Relaxed structures: FeBr2

In FeBr2, every Br atom was replaced by Cl or I. Each began in the structure of FeBr2, and the atoms and the lattice relaxed within its symmetry.

FeBr2 (P-3m1), spin-polarized, relaxed in vdW-DF (SIESTA):
{"group": "P-3m1", "cell": {"a": 3.825, "c": 6.444}, "sites": [["Br", "2d", "1/3", "2/3", 0.2353], ["Fe", "1a", 0, 0, 0]]}

FeCl2 (P-3m1), spin-polarized, relaxed in rev-vdW-DF2 (VASP):
{"group": "P-3m1", "cell": {"a": 3.472, "c": 5.819}, "sites": [["Cl", "2d", "1/3", "2/3", 0.2418], ["Fe", "1a", 0, 0, 0]]}

FeCl2 (P-3m1), spin-polarized, relaxed in vdW-DF (SIESTA):
{"group": "P-3m1", "cell": {"a": 3.622, "c": 6.032}, "sites": [["Cl", "2d", "1/3", "2/3", 0.2338], ["Fe", "1a", 0, 0, 0]]}

FeI2 (P-3m1), spin-polarized, relaxed in vdW-DF (SIESTA):
{"group": "P-3m1", "cell": {"a": 4.142, "c": 6.988}, "sites": [["Fe", "1a", 0, 0, 0], ["I", "2d", "1/3", "2/3", 0.2345]]}

FeCl2 (P-3m1), held on the lattice of FeBr2, spin-polarized, relaxed in rev-vdW-DF2 (VASP):
{"group": "P-3m1", "cell": {"a": 3.674, "c": 6.214}, "sites": [["Cl", "2d", "1/3", "2/3", 0.2145], ["Fe", "1a", 0, 0, 0]]}

FeCl2 (P-3m1), held on the lattice of FeBr2, spin-polarized, relaxed in vdW-DF (SIESTA):
{"group": "P-3m1", "cell": {"a": 3.824, "c": 6.448}, "sites": [["Cl", "2d", "1/3", "2/3", 0.2091], ["Fe", "1a", 0, 0, 0]]}
